Relaxed structures: PbGeO4

The outermost plane of O on both faces of a (010) film of PbGeO4 was replaced by S or Se. The film has 18 atoms in its cell. They relaxed, at the in-plane lattice that an earlier step gave it.

A (010) film of PbGeO4, about 10 Å thick ({110} on the underlying tetragonal axes), relaxed in PBE (Quantum ESPRESSO):
18
Lattice="3.1722 0 0 0 6.7031 0 0 0 22.2592" pbc="T T F"
O 1.586 3.352 6.483
O 0 1.387 7.405
O 0 5.316 7.405
Ge 0 3.352 7.538
Pb 1.586 0 7.801
O 1.586 3.352 8.911
O 1.586 0 9.928
Ge 0 0 11.13
O 0 1.855 11.13
Pb 1.586 3.352 11.13
O 0 4.848 11.13
O 1.586 0 12.331
O 1.586 3.352 13.348
Pb 1.586 0 14.459
Ge 0 3.352 14.721
O 0 1.387 14.854
O 0 5.316 14.854
O 1.586 3.352 15.776

A (010) film of PbGeO4, about 10 Å thick ({110} on the underlying tetragonal axes), with S for the outermost O, relaxed in PBE (Quantum ESPRESSO):
18
Lattice="3.1722 0 0 0 6.7031 0 0 0 22.2923" pbc="T T F"
S 1.586 3.352 5.805
O 0 1.39 7.455
Ge 0 3.352 7.523
O 0 5.313 7.455
Pb 1.586 0 7.818
O 1.586 3.352 8.762
O 1.586 0 9.958
Ge 0 0 11.146
O 0 1.876 11.146
Pb 1.586 3.352 11.146
O 0 4.827 11.146
O 1.586 0 12.334
O 1.586 3.352 13.53
Pb 1.586 0 14.474
O 0 1.39 14.837
Ge 0 3.352 14.769
O 0 5.313 14.837
S 1.586 3.352 16.487

A (010) film of PbGeO4, about 10 Å thick ({110} on the underlying tetragonal axes), with Se for the outermost O, relaxed in PBE (Quantum ESPRESSO):
18
Lattice="3.1722 0 0 0 6.7031 0 0 0 22.2923" pbc="T T F"
Se 1.586 3.352 5.405
O 0 1.419 7.311
O 0 5.284 7.311
Ge 0 3.352 7.471
Pb 1.586 0 7.787
O 1.586 3.352 8.59
O 1.586 0 9.939
Ge 0 0 11.146
O 0 1.849 11.146
Pb 1.586 3.352 11.146
O 0 4.854 11.146
O 1.586 0 12.353
O 1.586 3.352 13.702
Pb 1.586 0 14.506
Ge 0 3.352 14.822
O 0 1.419 14.982
O 0 5.284 14.982
Se 1.586 3.352 16.888
